Relaxed structures: MnPdAgIn

In MnPdAgIn, every Mn atom was replaced by Fe, Cu or Re. Each began in the structure of MnPdAgIn, and the atoms and the lattice relaxed within its symmetry.

MnPdAgIn (F-43m), spin-polarized, relaxed in PBEsol:
{"group": "F-43m", "cell": {"a": 6.396}, "sites": [["Ag", "4d", 0.25, 0.25, 0.75], ["In", "4a", 0, 0, 0], ["Mn", "4b", 0, 0, 0.5], ["Pd", "4c", 0.25, 0.25, 0.25]]}

RePdAgIn (F-43m), held on the lattice of MnPdAgIn, spin-polarized, relaxed in PBEsol:
{"group": "F-43m", "cell": {"a": 6.396}, "sites": [["Ag", "4d", 0.25, 0.25, 0.75], ["In", "4a", 0, 0, 0], ["Pd", "4c", 0.25, 0.25, 0.25], ["Re", "4b", 0, 0, 0.5]]}
